Relaxed structures: In6P5As

The amount of Ge in In6P5As was varied, by putting it in place of one P atom (site 1 of 3) in cells of 24 and 12 atoms. In each cell the atoms and the lattice relaxed.

Ge substituting for P (site 1 of 3) in In6P5As (C222), 10% Ge, spin-polarized, relaxed in PBEsol (GPAW):
24
Lattice="5.8902 -0.0022 5.903 -5.889 0.002 5.9017 2.9479 -8.9563 0.0005" pbc="T T T"
In 1.508 -7.468 1.41
In 1.448 -1.525 1.439
Ge 2.946 -5.973 2.956
P -0.019 -2.962 2.956
In 1.47 -4.428 4.419
In 4.458 -1.57 4.445
In -1.462 -1.485 4.447
In 4.397 -7.481 4.479
In -1.494 -7.41 4.465
P 5.89 -5.959 5.904
P 0.005 -5.931 5.903
P -2.944 -2.988 5.874
P 2.947 -2.992 5.93
P 0.001 -0.023 5.936
In 1.494 -7.423 7.349
In 4.427 -4.482 7.397
In -1.477 -4.441 7.371
In 1.45 -1.53 7.379
As 5.878 -8.93 8.848
P 0.02 -3.018 8.849
P 2.948 -5.963 8.854
As -2.925 -0.023 8.861
In 1.475 -4.494 10.321
P 0.003 -0.023 11.771

Ge substituting for P (site 1 of 3) in In6P5As (C222), 20% Ge, relaxed in PBEsol (GPAW):
12
Lattice="5.8715 0 0.0048 0.0048 0 5.9274 2.9357 -9.0376 0.0024" pbc="T T T"
P 5.871 -5.999 0.005
P 2.936 -2.995 0.002
P 5.871 -0.049 0.005
In 7.366 -7.527 1.42
In 4.406 -4.484 1.477
In 1.446 -1.541 1.48
As 5.874 -9.031 2.968
Ge 2.938 -6.028 2.966
P 5.874 -3.019 2.968
In 4.382 -7.527 4.517
In 1.47 -4.484 4.455
In 4.431 -1.541 4.452
